Relaxed structures: Ag2HPS4

In Ag2HPS4, one P atom in 4 was replaced by Si, Ge or As. All runs used one cell of 32 atoms, in which the atoms and the lattice relaxed.

Ag2HPS4 (P1), relaxed in r2SCAN:
32
Lattice="-5.9644 5.5471 -0.0584 -8.145 -2.7457 5.0125 8.1454 3.0412 5.1932" pbc="T T T"
S -1.82 1.383 1.035
S -4.144 4.304 1.171
Ag -6.25 3.207 2.201
P -2.776 0.091 2.282
Ag -0.686 3.267 2.261
P -3.176 5.699 2.284
S -4.164 1.38 3.316
S 1.399 1.44 3.376
S -7.123 -0.762 3.644
S -7.524 4.845 3.645
S -1.96 4.905 3.705
H -4.735 0.403 4.061
H 0.828 0.463 4.12
H 0.428 6.07 4.122
Ag -8.504 2.837 4.963
Ag -2.941 2.897 5.023
Ag 2.623 2.957 5.082
S -4.401 -1.303 6.107
S -4.802 4.304 6.108
S -6.725 1.618 6.243
S 0.762 4.364 6.168
S -1.161 1.678 6.303
S -1.562 7.285 6.304
Ag -3.267 0.581 7.333
Ag -3.668 6.188 7.335
P -5.758 3.013 7.356
P -0.194 3.073 7.416
S -7.146 4.301 8.39
S -1.583 4.361 8.45
S -4.542 2.22 8.777
H -2.154 3.385 9.194
Ag -5.922 5.819 10.096

Ag2HPS4 (P1), relaxed in r2SCAN+D3(BJ)-ATM:
32
Lattice="-5.8633 5.4737 -0.0808 -8.0633 -2.7915 4.8974 8.1081 3.0878 5.1438" pbc="T T T"
S -1.806 1.376 0.973
S -4.046 4.238 1.127
P -2.742 0.076 2.219
Ag -6.135 3.087 2.179
P -3.096 5.651 2.22
Ag -0.627 3.189 2.261
S -4.134 1.356 3.26
S 1.375 1.457 3.342
S -7.022 -0.786 3.564
S -7.376 4.79 3.565
S -1.868 4.891 3.647
H -4.695 0.381 4.015
H 0.814 0.483 4.097
H 0.459 6.058 4.098
Ag -8.351 2.757 4.81
Ag -2.842 2.858 4.892
Ag 2.667 2.96 4.973
S -4.361 -1.314 5.952
S -4.715 4.261 5.953
S 0.794 4.362 6.035
S -6.601 1.548 6.106
S -1.092 1.649 6.188
S -1.447 7.224 6.189
Ag -3.181 0.498 7.24
P -5.651 2.961 7.199
Ag -3.536 6.074 7.241
P -0.142 3.062 7.281
S -7.043 4.241 8.24
S -1.535 4.342 8.322
S -4.422 2.201 8.626
H -2.096 3.368 9.077
Ag -5.751 5.743 9.872

Si substituting for P in Ag2HPS4 (P1), 1 in 4, relaxed in r2SCAN:
32
Lattice="-5.8578 5.4039 -0.0602 -8.1609 -2.8461 5.1335 8.1516 3.1216 5.2835" pbc="T T T"
Ag -0.036 -0.004 0.035
S -1.857 1.375 1.101
S -4.053 4.2 1.095
Ag -5.962 3.042 2.218
P -2.778 0.035 2.318
Si -3.083 5.607 2.322
Ag -0.47 3.094 2.417
S -4.113 1.306 3.454
S 1.367 1.485 3.519
S -7.413 4.589 3.634
S -7.122 -0.967 3.721
S -1.804 4.742 3.753
H 0.299 5.994 3.947
H -4.657 0.317 4.208
H 0.743 0.532 4.243
Ag -8.532 2.774 5.123
Ag -2.879 2.913 5.136
Ag 2.571 3.03 5.202
S -4.458 -1.255 6.238
S -6.714 1.531 6.3
S -4.763 4.199 6.262
S -1.109 1.683 6.42
S 0.777 4.371 6.405
S 4.374 1.815 6.457
Ag -3.075 0.437 7.434
P -5.722 2.861 7.456
Ag -3.444 5.972 7.523
P -0.15 3.025 7.598
S -7.078 4.136 8.568
S -1.53 4.286 8.689
S -4.514 2.002 8.844
H -2.13 3.307 9.407

Si substituting for P in Ag2HPS4 (P1), 1 in 4, relaxed in PBEsol:
32
Lattice="-5.6391 5.2587 -0.0694 -7.9153 -2.8428 5.124 7.9051 3.0913 5.2571" pbc="T T T"
S -1.795 1.371 1.072
S -3.893 4.072 1.056
P -2.68 0.018 2.318
Ag -5.666 2.856 2.269
Ag -0.358 2.965 2.339
Si -2.923 5.492 2.272
S -3.964 1.296 3.517
S 1.346 1.484 3.55
S -7.072 4.43 3.622
S -6.845 -1.015 3.73
S -1.609 4.619 3.7
H -0.016 5.772 3.731
H 0.666 0.495 4.216
H -4.512 0.289 4.29
Ag -8.227 2.672 5.047
Ag -2.767 2.908 5.122
Ag 2.498 3.054 5.177
Ag 7.85 3.078 5.227
S -4.293 -1.193 6.194
S -6.476 1.415 6.227
S -4.615 4.131 6.233
S -1.064 1.616 6.352
S 4.212 1.78 6.42
S 0.746 4.339 6.375
P -5.546 2.761 7.438
Ag -2.876 0.356 7.487
Ag -3.243 5.745 7.546
P -0.126 2.944 7.568
S -6.919 3.938 8.609
S -1.495 4.19 8.706
S -4.297 1.911 8.82
H -2.158 3.192 9.386

Si substituting for P in Ag2HPS4 (P1), 1 in 4, relaxed in r2SCAN+D3(BJ)-ATM:
32
Lattice="-5.8304 5.3673 -0.0564 -8.1265 -2.8288 5.0157 8.1293 3.1205 5.1913" pbc="T T T"
S -1.846 1.378 1.046
S -4.003 4.157 1.061
Ag -5.942 3.044 2.184
P -2.763 0.044 2.268
Si -3.065 5.587 2.28
Ag -0.484 3.103 2.357
S -4.123 1.297 3.383
S 1.341 1.488 3.45
S -7.368 4.592 3.601
S -7.079 -0.937 3.67
S -1.784 4.743 3.72
H 0.275 5.949 3.883
H -4.639 0.304 4.155
H 0.733 0.532 4.186
Ag -8.487 2.72 5.008
Ag -2.859 2.861 5.027
Ag 2.58 3.002 5.103
Ag 2.267 8.453 5.152
S -4.426 -1.227 6.078
S -6.644 1.502 6.146
S -4.733 4.196 6.107
S -1.059 1.665 6.275
S 4.399 1.797 6.32
S 0.788 4.381 6.258
Ag -3.054 0.464 7.282
P -5.685 2.857 7.298
P -0.133 3.032 7.446
Ag -3.425 5.963 7.376
S -7.064 4.112 8.39
S -1.539 4.269 8.519
S -4.469 2.026 8.695
H -2.125 3.286 9.244

Ge substituting for P in Ag2HPS4 (P1), 1 in 4, relaxed in r2SCAN:
32
Lattice="-6.0197 5.5189 -0.0086 -8.2499 -2.7107 5.1503 8.165 3.0102 5.203" pbc="T T T"
S -4.259 4.203 1.048
S -1.874 1.406 1.122
Ag -6.263 3.338 2.23
Ge -3.236 5.668 2.333
P -2.825 0.101 2.356
Ag -0.558 3.21 2.414
S -4.21 1.335 3.43
S 1.314 1.516 3.493
S -7.632 4.772 3.745
S -7.243 -0.837 3.777
S -1.895 4.771 3.832
H 0.238 5.971 3.909
H -4.659 0.335 4.236
H 0.69 0.548 4.196
Ag -3.023 2.932 5.145
Ag -8.68 2.863 5.22
Ag 2.523 2.955 5.24
Ag 8.071 2.99 5.224
S -4.43 -1.174 6.137
S -6.813 1.627 6.291
S -4.862 4.289 6.286
S -1.199 1.694 6.384
S 4.38 1.733 6.406
S 0.733 4.362 6.38
Ag -3.323 0.698 7.346
P -5.872 2.986 7.479
Ag -3.708 6.205 7.483
P -0.254 3.049 7.568
S -7.273 4.252 8.49
S -1.645 4.312 8.614
S -4.694 2.115 8.891
H -2.239 3.329 9.331

Ge substituting for P in Ag2HPS4 (P1), 1 in 4, relaxed in PBEsol:
32
Lattice="-5.64 5.2618 -0.0862 -7.9133 -2.8573 5.1495 7.9166 3.0877 5.293" pbc="T T T"
S -3.939 4.015 0.963
S -1.789 1.369 1.069
Ge -2.924 5.488 2.243
P -2.666 0.016 2.323
Ag -5.651 2.808 2.256
Ag -0.352 2.93 2.364
S -3.938 1.296 3.539
S 1.328 1.535 3.635
S -7.033 4.43 3.589
S -6.838 -1.008 3.731
H -0.066 5.74 3.732
S -1.555 4.589 3.751
H -4.477 0.283 4.317
H 0.651 0.525 4.271
Ag -8.165 2.68 5.018
Ag -2.755 2.904 5.175
Ag 2.52 3.088 5.246
S -4.235 -1.167 6.145
S -6.485 1.397 6.267
S -4.618 4.11 6.272
S -1.06 1.598 6.403
S 0.725 4.338 6.41
S 4.21 1.778 6.481
Ag -2.88 0.343 7.531
P -5.56 2.747 7.483
P -0.122 2.931 7.611
Ag -3.238 5.71 7.596
S -6.939 3.908 8.647
S -1.482 4.181 8.758
S -4.299 1.898 8.86
H -2.126 3.191 9.467
Ag -0.064 0.228 10.355

Ge substituting for P in Ag2HPS4 (P1), 1 in 4, relaxed in r2SCAN+D3(BJ)-ATM:
32
Lattice="-5.9481 5.4549 -0.0135 -8.1959 -2.7321 5.0435 8.1303 3.0385 5.1275" pbc="T T T"
S -4.175 4.142 1.012
S -1.859 1.401 1.07
Ag -6.167 3.266 2.212
P -2.8 0.094 2.304
Ge -3.182 5.627 2.288
Ag -0.544 3.188 2.361
S -4.2 1.317 3.369
S 1.29 1.523 3.444
S -7.171 -0.844 3.724
S -7.528 4.73 3.698
S -1.838 4.759 3.796
H 0.22 5.938 3.842
H -4.64 0.315 4.182
H 0.681 0.553 4.159
Ag -2.973 2.88 5.033
Ag -8.589 2.793 5.093
Ag 2.541 2.95 5.144
Ag 2.095 8.451 5.106
S -4.402 -1.165 5.997
S -6.721 1.568 6.15
S -4.808 4.259 6.141
S -1.139 1.671 6.257
S 0.75 4.371 6.251
S -1.552 7.19 6.276
Ag -3.247 0.655 7.236
P -5.803 2.946 7.329
P -0.221 3.046 7.431
Ag -3.617 6.129 7.373
S -7.218 4.199 8.335
S -1.632 4.29 8.469
S -4.615 2.102 8.746
H -2.219 3.306 9.191

As substituting for P in Ag2HPS4 (P1), 1 in 4, relaxed in r2SCAN:
32
Lattice="-5.9617 5.5404 -0.065 -8.1664 -2.7741 5.0534 8.1703 3.0626 5.2366" pbc="T T T"
S -1.834 1.387 1.048
S -4.208 4.226 1.068
Ag -6.256 3.186 2.185
P -2.775 0.088 2.298
As -3.176 5.687 2.281
Ag -0.622 3.183 2.367
S -4.16 1.37 3.349
S 1.343 1.538 3.494
S -7.504 4.836 3.642
S -7.133 -0.789 3.661
S -1.877 4.842 3.796
H -4.72 0.386 4.094
H 0.419 6.084 4.099
H 0.772 0.547 4.218
Ag -8.457 2.82 4.957
Ag -2.926 2.868 5.073
Ag 2.643 3.001 5.18
S -4.339 -1.278 6.072
S -4.792 4.278 6.161
S 0.745 4.37 6.232
S -6.733 1.596 6.293
S -1.151 1.665 6.378
S 4.413 1.756 6.434
Ag -3.29 0.597 7.35
P -5.765 2.991 7.403
Ag -3.652 6.158 7.398
P -0.188 3.067 7.485
S -7.156 4.285 8.422
S -1.57 4.354 8.529
S -4.556 2.195 8.834
H -2.13 3.383 9.289
Ag -5.959 5.821 10.133

As substituting for P in Ag2HPS4 (P1), 1 in 4, relaxed in PBEsol:
32
Lattice="-5.7265 5.342 -0.0498 -7.9767 -2.8033 5.0748 7.9416 3.0674 5.1807" pbc="T T T"
S -1.775 1.378 1.047
S -4.014 4.04 1.013
Ag -5.909 2.967 2.237
P -2.687 0.047 2.299
As -3.016 5.512 2.269
Ag -0.491 3.042 2.385
S -4.053 1.323 3.405
S 1.284 1.538 3.536
S -6.884 -0.894 3.701
S -7.161 4.585 3.659
S -1.694 4.669 3.806
H 0.239 5.932 3.95
H -4.68 0.311 4.101
H 0.62 0.512 4.173
Ag -8.23 2.695 4.951
Ag -2.847 2.798 5.054
Ag 2.551 2.994 5.142
S -4.268 -1.235 6.063
S -4.644 4.16 6.153
S 0.721 4.322 6.207
S -6.552 1.453 6.253
S -1.108 1.583 6.31
S -1.45 7.072 6.308
Ag -3.11 0.497 7.375
P -5.602 2.845 7.391
Ag -3.405 5.892 7.433
P -0.171 2.977 7.456
S -6.98 4.134 8.444
S -1.544 4.253 8.545
S -4.378 2.045 8.833
H -2.18 3.256 9.25
Ag -0.055 0.269 10.156

As substituting for P in Ag2HPS4 (P1), 1 in 4, relaxed in r2SCAN+D3(BJ)-ATM:
32
Lattice="-5.8837 5.4822 -0.079 -8.0965 -2.799 4.9359 8.1353 3.0939 5.1733" pbc="T T T"
S -1.82 1.385 0.985
S -4.127 4.168 1.027
P -2.746 0.081 2.237
Ag -6.17 3.101 2.162
As -3.119 5.65 2.226
Ag -0.606 3.145 2.335
S -4.141 1.354 3.285
S 1.317 1.548 3.449
S -7.045 -0.794 3.587
S -7.388 4.802 3.574
S -1.81 4.839 3.747
H -4.687 0.372 4.043
H 0.439 6.065 4.072
H 0.768 0.558 4.193
Ag -8.337 2.753 4.814
Ag -2.852 2.83 4.947
Ag 2.68 2.993 5.064
S -4.304 -1.276 5.916
S -4.723 4.251 6.005
S 0.773 4.37 6.092
S -6.627 1.541 6.152
S -1.453 7.242 6.247
S -1.092 1.64 6.255
Ag -3.221 0.542 7.24
P -5.68 2.957 7.245
P -0.147 3.062 7.344
Ag -3.552 6.077 7.288
S -7.079 4.24 8.265
S -1.538 4.34 8.385
S -4.457 2.191 8.679
H -2.092 3.37 9.151
Ag -5.822 5.764 9.908
